Relaxed structures: Rb2Cd5As4

One point defect at a time was put into Rb2Cd5As4: As vacancy (site 2 of 2); Cd vacancy (site 1 of 3); Cd vacancy (site 2 of 3). The perfect cell has 44 atoms. Its lattice was held, and the atoms relaxed.

A neutral As vacancy (site 2 of 2) in Rb2Cd5As4 (Cmcm), 44-atom cell, relaxed in r2SCAN:
43
Lattice="0 7.6375 0 -12.4978 0 0 6.2489 -3.8187 12.5649" pbc="T T T"
Rb -9.995 0.022 0.032
Rb -8.782 3.89 0.05
As -0.227 2.111 1.281
As -6.008 6.045 1.321
Cd -6.291 1.226 1.401
Cd -0.137 4.905 1.372
Cd -8.035 -0.918 3.141
Cd -4.224 -0.311 3.141
Cd 0.006 -0.03 3.141
As -8.259 2.004 3.141
Cd -2.377 2.024 3.141
Cd -10.841 2.908 3.141
Cd -6.229 3.962 3.141
As -10.512 5.737 3.141
As -2.024 5.728 3.141
Cd -6.291 1.226 4.881
Cd -0.137 4.905 4.91
As -0.227 2.111 5.002
As -6.008 6.045 4.961
Rb -8.782 3.89 6.233
Rb 2.503 0.022 6.25
Rb -3.534 3.827 6.292
Rb -2.593 -0.098 6.448
As 0.005 -2.131 7.541
As -6.138 1.728 7.485
Cd -6.199 -1.127 7.57
Cd -0.012 2.623 7.601
As 4.344 -1.921 9.349
Cd 4.451 0.921 9.365
As 1.98 1.894 9.394
Cd -6.211 3.749 9.395
Cd 1.881 4.725 9.362
As -4.269 -1.925 9.454
Cd 0.038 -0.07 9.453
Cd -4.368 0.906 9.486
As -1.904 1.898 9.498
Cd -1.798 4.739 9.482
Cd -6.261 -1.196 11.247
As -6.244 1.687 11.306
Cd 0.05 2.692 11.278
As 0.111 -2.091 11.363
Rb 3.656 3.721 12.399
Rb 2.714 0.009 12.556

A neutral As vacancy (site 2 of 2) in Rb2Cd5As4 (Cmcm), 44-atom cell, relaxed in PBEsol:
43
Lattice="0 7.5843 0 -12.3853 0 0 6.1927 -3.7921 12.447" pbc="T T T"
Rb -9.96 0.033 0.069
Rb -8.616 3.871 0.105
As -0.319 2.108 1.308
As -5.922 5.978 1.335
Cd -6.229 1.195 1.382
Cd -0.125 4.892 1.359
Cd -7.948 -0.946 3.112
Cd -4.163 -0.284 3.112
Cd -0.094 -0.018 3.112
As -8.177 1.924 3.112
Cd -2.519 2.36 3.112
Cd -10.764 2.887 3.112
Cd -5.784 3.817 3.112
As -2.07 5.59 3.112
As -10.449 5.694 3.112
Cd -6.229 1.195 4.841
As -0.319 2.108 4.916
Cd -0.125 4.892 4.865
As -5.922 5.978 4.889
Rb -8.616 3.871 6.118
Rb 2.425 0.033 6.154
Rb -2.582 -0.084 6.386
Rb -3.496 3.813 6.35
As -6.046 1.71 7.427
As -0.027 -2.118 7.479
Cd -6.116 -1.126 7.488
Cd -0.038 2.603 7.507
As 4.305 -1.909 9.241
Cd 4.416 0.903 9.222
Cd 1.866 4.666 9.232
As 1.957 1.871 9.265
Cd -6.168 3.724 9.316
As -4.236 -1.922 9.405
Cd 0.025 -0.068 9.354
Cd -4.327 0.874 9.438
As -1.888 1.884 9.429
Cd -1.777 4.695 9.448
As 0.147 -2.082 11.244
Cd -6.231 -1.189 11.163
As -6.22 1.674 11.191
Cd 0.077 2.666 11.182
Rb 2.696 0.021 12.32
Rb 3.611 3.708 12.284

A neutral As vacancy (site 2 of 2) in Rb2Cd5As4 (Cmcm), 44-atom cell, relaxed in HSE06:
43
Lattice="0 7.6706 0 -12.5258 0 0 6.2629 -3.8353 12.5905" pbc="T T T"
Rb -10.058 0.022 0.028
Rb -8.778 3.91 0.048
As -0.239 2.148 1.288
As -6.033 6.075 1.324
Cd -6.338 1.212 1.379
Cd -0.13 4.928 1.371
Cd -8.057 -0.925 3.148
Cd -4.248 -0.407 3.148
Cd 0.047 0.013 3.148
As -8.254 2.037 3.148
Cd -2.402 1.982 3.148
Cd -10.86 2.93 3.148
Cd -6.232 3.982 3.148
As -10.539 5.778 3.148
As -1.961 5.837 3.148
Cd -6.338 1.212 4.916
Cd -0.13 4.928 4.925
As -0.239 2.148 5.008
As -6.033 6.075 4.972
Rb -8.778 3.91 6.247
Rb 2.467 0.022 6.268
Rb -3.565 3.844 6.297
Rb -2.565 -0.095 6.459
As -6.154 1.728 7.515
As 0.005 -2.146 7.569
Cd -6.203 -1.127 7.592
Cd -0.016 2.645 7.617
As 4.361 -1.939 9.366
Cd 4.457 0.916 9.384
As 1.978 1.893 9.411
Cd -6.226 3.763 9.414
Cd 1.89 4.737 9.38
As -4.285 -1.942 9.474
Cd 0.037 -0.072 9.472
Cd -4.373 0.902 9.506
As -1.902 1.897 9.519
Cd -1.806 4.751 9.502
Cd -6.279 -1.19 11.268
As -6.258 1.689 11.317
Cd 0.059 2.708 11.294
As 0.108 -2.107 11.371
Rb 3.698 3.74 12.427
Rb 2.698 0.008 12.588

A neutral Cd vacancy (site 1 of 3) in Rb2Cd5As4 (Cmcm), 44-atom cell, relaxed in r2SCAN:
{"group": "Imm2", "cell": {"a": 12.498, "b": 25.13, "c": 7.637}, "sites": [["As", "4c", 0.1561, 0, 0.7389], ["As", "4c", 0.1591, 0.5, 0.7261], ["As", "4d", 0, 0.0746, 0.2656], ["As", "4d", 0, 0.1741, 0.7287], ["As", "4d", 0, 0.3244, 0.7362], ["As", "4d", 0, 0.4234, 0.2834], ["As", "8e", 0.1556, 0.2496, 0.2554], ["Cd", "2a", 0, 0, 0.9951], ["Cd", "4c", 0.1446, 0.5, 0.3654], ["Cd", "4c", 0.1493, 0, 0.3692], ["Cd", "4d", 0, 0.0721, 0.6407], ["Cd", "4d", 0, 0.1768, 0.3532], ["Cd", "4d", 0, 0.2509, 0.0002], ["Cd", "4d", 0, 0.3225, 0.3632], ["Cd", "4d", 0, 0.4293, 0.6554], ["Cd", "8e", 0.1473, 0.2495, 0.6258], ["Rb", "8e", 0.2024, 0.3785, 0.0043], ["Rb", "8e", 0.2124, 0.1235, 0.0005]]}

A neutral Cd vacancy (site 1 of 3) in Rb2Cd5As4 (Cmcm), 44-atom cell, relaxed in PBEsol:
{"group": "Imm2", "cell": {"a": 12.385, "b": 24.894, "c": 7.584}, "sites": [["As", "4c", 0.1567, 0, 0.2614], ["As", "4c", 0.1574, 0.5, 0.2699], ["As", "4d", 0, 0.0742, 0.7358], ["As", "4d", 0, 0.1743, 0.2698], ["As", "4d", 0, 0.3242, 0.2629], ["As", "4d", 0, 0.4243, 0.7205], ["As", "8e", 0.1556, 0.2498, 0.7447], ["Cd", "2a", 0, 0, 0.0076], ["Cd", "4c", 0.1454, 0.5, 0.6289], ["Cd", "4c", 0.1492, 0, 0.6303], ["Cd", "4d", 0, 0.072, 0.3614], ["Cd", "4d", 0, 0.1768, 0.6448], ["Cd", "4d", 0, 0.2508, 0.9985], ["Cd", "4d", 0, 0.323, 0.636], ["Cd", "4d", 0, 0.4288, 0.349], ["Cd", "8e", 0.1468, 0.2496, 0.3759], ["Rb", "8e", 0.2014, 0.3786, 0.9959], ["Rb", "8e", 0.2108, 0.1235, 0.9992]]}

A neutral Cd vacancy (site 1 of 3) in Rb2Cd5As4 (Cmcm), 44-atom cell, relaxed in HSE06:
{"group": "Imm2", "cell": {"a": 12.526, "b": 25.181, "c": 7.671}, "sites": [["As", "4c", 0.1549, 0, 0.2609], ["As", "4c", 0.159, 0.5, 0.2732], ["As", "4d", 0, 0.0744, 0.7334], ["As", "4d", 0, 0.1746, 0.2736], ["As", "4d", 0, 0.3239, 0.266], ["As", "4d", 0, 0.4237, 0.7107], ["As", "8e", 0.155, 0.2497, 0.7467], ["Cd", "2a", 0, 0, 0.0039], ["Cd", "4c", 0.1453, 0.5, 0.6335], ["Cd", "4c", 0.149, 0, 0.6318], ["Cd", "4d", 0, 0.0724, 0.3614], ["Cd", "4d", 0, 0.177, 0.6471], ["Cd", "4d", 0, 0.2508, 0.001], ["Cd", "4d", 0, 0.3223, 0.6367], ["Cd", "4d", 0, 0.4294, 0.3407], ["Cd", "8e", 0.1479, 0.2494, 0.3761], ["Rb", "8e", 0.1999, 0.3785, 0.9946], ["Rb", "8e", 0.2103, 0.1234, 0.9989]]}

A neutral Cd vacancy (site 2 of 3) in Rb2Cd5As4 (Cmcm), 44-atom cell, relaxed in r2SCAN:
43
Lattice="0 7.6375 0 -12.4978 0 0 6.2489 -3.8187 12.5649" pbc="T T T"
As 0 1.958 1.261
Cd 0 4.817 1.346
As -6.249 5.86 1.309
Cd -6.249 1.105 1.391
Cd -10.656 2.78 3.128
Cd -1.842 2.78 3.128
Cd 0 -0.038 3.158
As -8.169 1.835 3.239
As -4.329 1.835 3.239
As -10.546 5.642 3.178
As -1.952 5.642 3.178
Cd -8.062 6.629 3.235
Cd -4.436 6.629 3.235
Cd -6.249 3.832 3.317
Cd 0 4.919 4.996
As 0 2.054 5.08
Cd -6.249 1.006 5.188
As -6.249 5.839 5.229
Rb -9.08 3.761 6.229
Rb -3.418 3.761 6.229
Rb -2.657 -0.063 6.371
Rb 2.657 -0.063 6.371
As 0 -2.105 7.591
As -6.249 2.12 7.569
Cd 0 2.669 7.679
Cd -6.249 4.848 7.972
Cd -4.517 1.021 9.322
Cd 4.517 1.021 9.322
As -4.242 -1.715 9.384
As 4.242 -1.715 9.384
Cd -1.881 -2.866 9.488
Cd 1.881 -2.866 9.488
Cd 0 -0.023 9.464
As -1.967 1.94 9.479
As 1.967 1.94 9.479
Cd -6.249 -1.21 11.166
Cd 0 2.705 11.291
As 0 -2.084 11.362
As -6.249 1.589 11.372
Rb -2.66 -0.041 12.533
Rb 2.66 -0.041 12.533
Rb -3.706 3.732 12.518
Rb 3.706 3.732 12.518

A neutral Cd vacancy (site 2 of 3) in Rb2Cd5As4 (Cmcm), 44-atom cell, relaxed in PBEsol:
43
Lattice="0 7.5843 0 -12.3853 0 0 6.1927 -3.7921 12.447" pbc="T T T"
As 0 1.94 1.249
Cd 0 4.776 1.33
As -6.193 5.812 1.304
Cd -6.193 1.084 1.376
Cd 0 -0.045 3.128
Cd -10.564 2.772 3.095
Cd -1.821 2.772 3.095
As -10.449 5.602 3.148
As -1.936 5.602 3.148
As -8.091 1.826 3.21
As -4.294 1.826 3.21
Cd -7.982 6.594 3.213
Cd -4.403 6.594 3.213
Cd -6.193 3.809 3.292
Cd 0 4.872 4.948
As 0 2.032 5.026
Cd -6.193 0.999 5.138
As -6.193 5.795 5.192
Rb -8.995 3.723 6.166
Rb -3.39 3.723 6.166
Rb -2.608 -0.07 6.313
Rb 2.608 -0.07 6.313
As 0 -2.085 7.528
As -6.193 2.11 7.508
Cd 0 2.661 7.611
Cd -6.193 4.816 7.884
Cd -4.473 0.999 9.229
Cd 4.473 0.999 9.229
As -4.21 -1.705 9.295
As 4.21 -1.705 9.295
Cd -1.862 -2.854 9.4
Cd 1.862 -2.854 9.4
Cd 0 -0.009 9.374
As -1.955 1.925 9.393
As 1.955 1.925 9.393
Cd -6.193 -1.182 11.066
As 0 -2.06 11.247
As -6.193 1.599 11.25
Cd 0 2.7 11.183
Rb -2.619 -0.042 12.411
Rb 2.619 -0.042 12.411
Rb -3.685 3.708 12.403
Rb 3.685 3.708 12.403

A neutral Cd vacancy (site 2 of 3) in Rb2Cd5As4 (Cmcm), 44-atom cell, relaxed in HSE06:
43
Lattice="0 7.6706 0 -12.5258 0 0 6.2629 -3.8353 12.5905" pbc="T T T"
As 0 1.988 1.276
As -6.263 5.901 1.319
Cd -6.263 1.107 1.394
Cd 0 4.837 1.364
Cd -10.671 2.802 3.137
Cd -1.855 2.802 3.137
Cd 0 -0.031 3.177
As -8.178 1.855 3.246
As -4.347 1.855 3.246
As -10.576 5.682 3.186
As -1.95 5.682 3.186
Cd -8.083 6.671 3.24
Cd -4.443 6.671 3.24
Cd -6.263 3.854 3.319
Cd 0 4.933 5.002
As 0 2.074 5.078
Cd -6.263 1.013 5.205
As -6.263 5.869 5.224
Rb -9.079 3.776 6.23
Rb -3.447 3.776 6.23
Rb -2.634 -0.069 6.39
Rb 2.634 -0.069 6.39
As 0 -2.125 7.609
As -6.263 2.131 7.596
Cd 0 2.695 7.691
Cd -6.263 4.874 7.995
Cd -4.522 1.02 9.346
Cd 4.522 1.02 9.346
As -4.248 -1.724 9.403
As 4.248 -1.724 9.403
Cd -1.883 -2.891 9.503
Cd 1.883 -2.891 9.503
Cd 0 -0.034 9.485
As -1.956 1.935 9.496
As 1.956 1.935 9.496
Cd -6.263 -1.239 11.184
Cd 0 2.73 11.316
As 0 -2.1 11.376
As -6.263 1.554 11.395
Rb -3.748 3.74 12.539
Rb 3.748 3.74 12.539
Rb -2.64 -0.044 12.553
Rb 2.64 -0.044 12.553
